Relaxed structures: Ti2VCN2

In Ti2VCN2, every V atom was replaced by Cr or Hf. Each began in the structure of Ti2VCN2, and the atoms and the lattice relaxed within its symmetry.

Ti2VCN2 (P-3m1), relaxed in BLYP (Quantum ESPRESSO) (doubtful):
{"group": "P-3m1", "cell": {"a": 3.028, "c": 7.412}, "sites": [["C", "1b", 0, 0, 0.5], ["N", "2d", "1/3", "2/3", 0.1598], ["Ti", "2d", "1/3", "2/3", 0.6699], ["V", "1a", 0, 0, 0]]}

Ti2CrCN2 (P-3m1), spin-polarized, relaxed in PBE (VASP):
{"group": "P-3m1", "cell": {"a": 3.019, "c": 7.242}, "sites": [["C", "1b", 0, 0, 0.5], ["Cr", "1a", 0, 0, 0], ["N", "2d", "1/3", "2/3", 0.1569], ["Ti", "2d", "1/3", "2/3", 0.6708]]}

Ti2HfCN2 (P-3m1), relaxed in PBE (VASP):
{"group": "P-3m1", "cell": {"a": 3.123, "c": 7.528}, "sites": [["C", "1b", 0, 0, 0.5], ["Hf", "1a", 0, 0, 0], ["N", "2d", "1/3", "2/3", 0.1684], ["Ti", "2d", "1/3", "2/3", 0.655]]}

Ti2HfCN2 (P-3m1), relaxed in BLYP (Quantum ESPRESSO):
{"group": "P-3m1", "cell": {"a": 3.165, "c": 7.62}, "sites": [["C", "1b", 0, 0, 0.5], ["Hf", "1a", 0, 0, 0], ["N", "2d", "1/3", "2/3", 0.1664], ["Ti", "2d", "1/3", "2/3", 0.6531]]}

Ti2HfCN2 (P-3m1), held on the lattice of Ti2VCN2, relaxed in PBE (VASP):
{"group": "P-3m1", "cell": {"a": 2.994, "c": 7.325}, "sites": [["C", "1b", 0, 0, 0.5], ["Hf", "1a", 0, 0, 0], ["N", "2d", "1/3", "2/3", 0.1746], ["Ti", "2d", "1/3", "2/3", 0.6579]]}
